Crystal record: CaAsP2 (P-1)

CaAsP2 was derived from BaP3 (C2/m) by replacing 33.3% of the P by As in an ordered pattern, then replacing Ba by Ca.

Method
VASP relaxed the cell in HSE06, with PBE PAW potentials (P, Ca_sv, As), a 520 eV cutoff, Gaussian smearing of 0.02 eV, 25% exact exchange screened at 0.2 1/Å, and energies, forces and stresses corrected to twice the k-points along each axis by r2SCAN's change. That geometry also served for G0W0@r2SCAN (VASP). A copy was also relaxed with r2SCAN (VASP).

Computing times, on virtual CPUs of a shared AMD EPYC server
Method | k-points | One run
HSE06 (VASP) | 2×2×3 | not given
r2SCAN (VASP) | 4×4×6 | not given
GLLB-SC (GPAW) | 4×4×6 | 4.2 min on 2 CPUs
TASK (GPAW) | 4×4×6 | 6 min on 2 CPUs
B1WC (VASP) | 2×2×3 | not given
G0W0@r2SCAN (VASP) | 3×3×4 | not given
evGW0@PBEsol (VASP) | 3×2×4 | not given
One run is the wall time to compute the 8-atom cell from scratch, at fixed geometry with those k-points, plus any analysis of its bands, orbitals and charges, which differs between methods. Semilocal runs correct the energies, forces and stresses of HSE06 (VASP) for a coarse k-mesh, and a single run's time leaves them out.

The G0W0@r2SCAN gap is rough, as its basis and k-mesh aren't fully converged. The formation energy's elemental references include orthorhombic P. The HSE06 k-mesh is coarse, which can put its gap about 0.1 eV off.

Structure
The crystal is triclinic (P-1). Its primitive cell in POSCAR format:
CaAsP2
1.0
5.5849 -3.5919 -0.0312
5.7827 3.8866 -0.003
-1.7797 -0.0318 4.0523
P As Ca
4 2 2
Direct
0.402 0.3999 0.9855
0.598 0.6001 0.0145
0.8457 0.3704 0.7415
0.1543 0.6296 0.2585
0.6708 0.1574 0.2852
0.3292 0.8426 0.7148
0.1709 0.1985 0.3166
0.8291 0.8015 0.6834

Properties
Method | Band gap (eV) | Formation energy (eV/atom) | Volume per atom (Å³) | Bulk modulus (GPa)
HSE06 | 1.06 | −0.634 | 21.49 | 52
G0W0@r2SCAN | 1.18 | n/a | n/a | n/a
r2SCAN | 0.67 | −0.679 | 21.64 | 53

In HSE06 the gap is indirect. The self-consistent evGW0@PBEsol in the program VASP gives a band gap of 1.06 eV. PBEsol in the program VASP disagrees on the band gap, giving 0.22 eV. LDA in the program Quantum ESPRESSO disagrees on the band gap, giving 0.33 eV.

Stability
At 0 K, PBEsol in the program VASP finds no imaginary vibration at the zone centre.